Relaxed structures: PtNi3Al4

One point defect at a time was put into PtNi3Al4: Al vacancy (next to 6 Al, 6 Ni and 2 Pt); Al-on-Pt antisite. The perfect cell has 32 atoms. Its lattice was held, and the atoms relaxed.

A neutral Al vacancy (next to 6 Al, 6 Ni and 2 Pt) in PtNi3Al4 (I4/mmm), 32-atom cell, relaxed in r2SCAN:
31
Lattice="-4.1109 -4.1109 0 4.1109 -4.1109 0 2.0554 -2.0554 11.8037" pbc="T T T"
Ni 2.056 -6.164 1.398
Ni 0.002 -4.11 1.362
Ni 4.109 -4.112 1.362
Ni 2.055 -2.058 1.398
Al 0 -6.166 2.808
Al -2.055 -4.111 2.804
Al 2.055 -4.111 2.819
Al 0 -2.055 2.804
Ni -2.055 -6.163 4.32
Ni 2.055 -6.17 4.32
Pt 0.016 -8.221 4.418
Pt -0.016 -4.112 4.418
Al 0 -6.166 5.931
Al 4.111 -6.166 5.929
Al 2.055 -4.111 5.927
Al 2.055 -8.222 5.989
Pt 2.056 -6.135 7.465
Ni 0.027 -4.11 7.514
Ni 4.084 -4.111 7.514
Pt 2.055 -2.087 7.465
Al 2.055 -8.222 8.978
Al 0 -6.166 8.989
Al 4.111 -6.166 8.989
Ni 0.009 -8.222 10.371
Ni 2.055 -6.163 10.374
Ni -0.009 -4.111 10.371
Ni 2.055 -2.059 10.374
Al 2.055 -4.111 11.741
Al 2.055 -8.222 11.767
Al 0 -6.166 11.78
Al 4.111 -6.166 11.781

A neutral Al vacancy (next to 6 Al, 6 Ni and 2 Pt) in PtNi3Al4 (I4/mmm), 32-atom cell, relaxed in PBEsol:
31
Lattice="-4.1066 -4.1066 0 4.1066 -4.1066 0 2.0533 -2.0533 11.7947" pbc="T T T"
Ni 2.055 -6.157 1.397
Ni 0.002 -4.105 1.362
Ni 4.105 -4.109 1.362
Ni 2.052 -2.056 1.397
Al 0 -6.16 2.807
Al -2.053 -4.107 2.803
Al 2.053 -4.107 2.82
Al 0 -2.053 2.803
Ni -2.053 -6.155 4.323
Ni 2.053 -6.164 4.323
Pt 0.017 -8.212 4.414
Pt -0.017 -4.107 4.414
Al 0 -6.16 5.929
Al 4.107 -6.16 5.927
Al 2.053 -4.107 5.924
Al 2.053 -8.213 5.989
Pt 2.054 -6.123 7.464
Ni 0.029 -4.106 7.505
Ni 4.078 -4.107 7.505
Pt 2.053 -2.09 7.464
Al 2.053 -8.213 8.968
Al 0 -6.16 8.981
Al 4.107 -6.16 8.982
Ni 0.007 -8.213 10.36
Ni 2.053 -6.156 10.363
Ni -0.007 -4.106 10.36
Ni 2.053 -2.057 10.363
Al 2.053 -4.107 11.723
Al 2.053 -8.213 11.756
Al 0 -6.16 11.77
Al 4.107 -6.16 11.771
